Computed properties of YScTa2Ir4Sb3P (Pm)

YScTa2Ir4Sb3P was modelled from YNbIr2Sb2 (Pmn21) by replacing Nb by Ta, then making a 1 + 1 superlattice of Y and Sc (100) planes ({110} on the underlying cubic axes), then replacing 25% of the Sb by P in an ordered pattern.

How was it computed?
VASP relaxed the cell in HSE06, with PBE PAW potentials (P, Sc_sv, Y_sv, Sb_GW, Ta_pv, Ir), a 450 eV cutoff, Gaussian smearing of 0.02 eV, 25% exact exchange screened at 0.2 1/Å, and energies, forces and stresses corrected to twice the k-points along each axis by r2SCAN's change. A copy was also relaxed with r2SCAN (VASP).

Computing times, on virtual CPUs of a shared Intel Xeon server
Method | k-points | One run
HSE06 (VASP) | 4×3×2 | 18 min on 16 CPUs
r2SCAN (VASP) | 6×4×3 | 5.2 min on 2 CPUs
TPSS (VASP) | 6×4×3 | 10 min on 1 CPU
MVS (VASP) | 6×4×3 | 8 min on 1 CPU
HSE03 (VASP) | 3×2×2 | 6 min on 8 CPUs
One run is the wall time to compute the 12-atom cell from scratch, at fixed geometry with those k-points, plus any analysis of its bands, orbitals and charges, which differs between methods. Semilocal runs correct the energies, forces and stresses of HSE06 (VASP) for a coarse k-mesh, and a single run's time leaves them out.

Spin-orbit coupling is left out of the properties listed below, though the crystal holds Ir and Sb. The formation energy's elemental references include orthorhombic P. The HSE06 k-mesh is coarse, which can put its gap about 0.05 eV off.

Where are the atoms?
The crystal is monoclinic (Pm). Its primitive cell in fractional coordinates:
a, b, c = 4.37, 6.237, 8.811 Å; α, β, γ = 90.8°, 90°, 90°
Sc 0 0.0013 0.8766
Y 0.5 0.4927 0.1119
Ta 0 0.013 0.3804
Ta 0.5 0.5128 0.6252
P 0 0.5098 0.8641
Sb 0.5 0.9881 0.1218
Sb 0 0.5148 0.3737
Sb 0.5 0.0212 0.6346
Ir 0 0.2793 0.6227
Ir 0.5 0.7729 0.3905
Ir 0 0.2261 0.143
Ir 0.5 0.7372 0.8554

What does the calculation predict?
Property | Method and value
Band gap (eV) | HSE06 gives 1.41, r2SCAN gives 0.99
Formation energy (eV/atom) | HSE06 gives −0.962, r2SCAN gives −0.863
Volume per atom (Å³) | HSE06 gives 20.01, r2SCAN gives 20.31

In HSE06 the gap is indirect.

What is known of its stability?
At 0 K, the machine-learned potential PET-OMAD-S finds no imaginary vibration at the zone centre. Its HSE06 energy of mixing from YScTa2Ir4Sb4 and YScTa2Ir4P4 in the Pm structure is +31 meV/atom.